Relaxed structures: HfZr4CN4

One point defect at a time was put into HfZr4CN4: N vacancy (site 4 of 4); C interstitial. The perfect cell has 30 atoms. Its lattice was held, and the atoms relaxed.

HfZr4CN4 (Cm), relaxed in PBE (VASP):
{"group": "Cm", "cell": {"a": 10.801, "b": 3.26, "c": 7.987, "beta": 119.48}, "sites": [["C", "2a", 0.1983, 0, 0.7967], ["Hf", "2a", 0.0039, 0, 0.5031], ["N", "2a", 0.0009, 0, 0.0052], ["N", "2a", 0.0977, 0.5, 0.401], ["N", "2a", 0.3019, 0.5, 0.2057], ["N", "2a", 0.4011, 0, 0.5913], ["Zr", "2a", 0.1002, 0.5, 0.8975], ["Zr", "2a", 0.1985, 0, 0.2987], ["Zr", "2a", 0.3017, 0.5, 0.7045], ["Zr", "2a", 0.3957, 0, 0.0962]]}

A neutral N vacancy (site 4 of 4) in HfZr4CN4 (Cm), 30-atom cell, relaxed in PBE (VASP):
29
Lattice="5.4004 -4.8898 -0.0013 5.4004 4.8898 -0.0013 -3.9292 0 6.9532" pbc="T T T"
Zr 3.928 -3.27 0.711
Zr 3.928 0.01 0.711
Zr 3.956 3.26 0.766
C 2.451 -1.63 1.408
C 7.866 -0.004 1.406
C 2.466 1.634 1.407
Zr 6.388 -1.63 2.054
Zr 0.983 0.029 2.072
Zr 6.383 1.601 2.07
N 4.858 -3.252 2.832
N 4.858 -0.008 2.832
N 4.87 3.26 2.834
Hf 3.39 -1.63 3.407
Hf 8.799 0.001 3.461
Hf 3.399 1.629 3.462
N 2 -3.243 4.168
N 2 -0.017 4.168
N 1.994 3.26 4.168
Zr 5.933 0.046 4.835
Zr 0.532 1.584 4.836
Zr 0.493 -1.63 4.87
N -0.985 0.007 5.527
N 4.415 1.623 5.526
Zr 2.919 -3.31 6.3
Zr 2.919 0.05 6.3
Zr 2.975 3.26 6.283
N 1.478 -1.63 6.914
N 1.484 1.639 6.919
N 1.484 4.88 6.919

A neutral C interstitial in HfZr4CN4 (Cm), 30-atom cell, relaxed in PBE (VASP):
31
Lattice="5.4004 -4.8898 -0.0013 5.4004 4.8898 -0.0013 -3.9292 0 6.9532" pbc="T T T"
N 5.419 1.713 0.03
Zr 3.903 -3.206 0.714
Zr 3.928 0.087 0.717
Zr 3.899 3.325 0.697
C 2.543 -1.556 1.266
C 7.84 0.101 1.432
C 2.453 1.722 1.384
Zr 6.399 -1.534 2.034
Zr 0.952 0.147 1.981
Zr 6.421 1.797 2.145
N 4.887 -3.199 2.811
N 4.912 0.109 2.82
N 4.707 3.312 2.775
Hf 3.578 -1.571 3.447
Hf 3.417 -4.85 3.453
N 1.622 -1.094 3.473
Hf 3.406 1.714 3.457
N 2.016 -3.38 4.237
C 1.98 0.095 4.169
N 1.987 3.328 4.16
Zr 5.897 0.041 4.874
Zr 0.502 1.708 4.887
Zr 0.399 -1.585 5.005
N 4.405 -1.554 5.533
N -0.997 0.065 5.544
N 4.403 1.681 5.543
Zr 2.979 -3.191 6.231
Zr 2.961 0.101 6.297
Zr 2.934 3.325 6.285
N 1.475 -4.803 6.907
N 1.48 -1.565 6.932
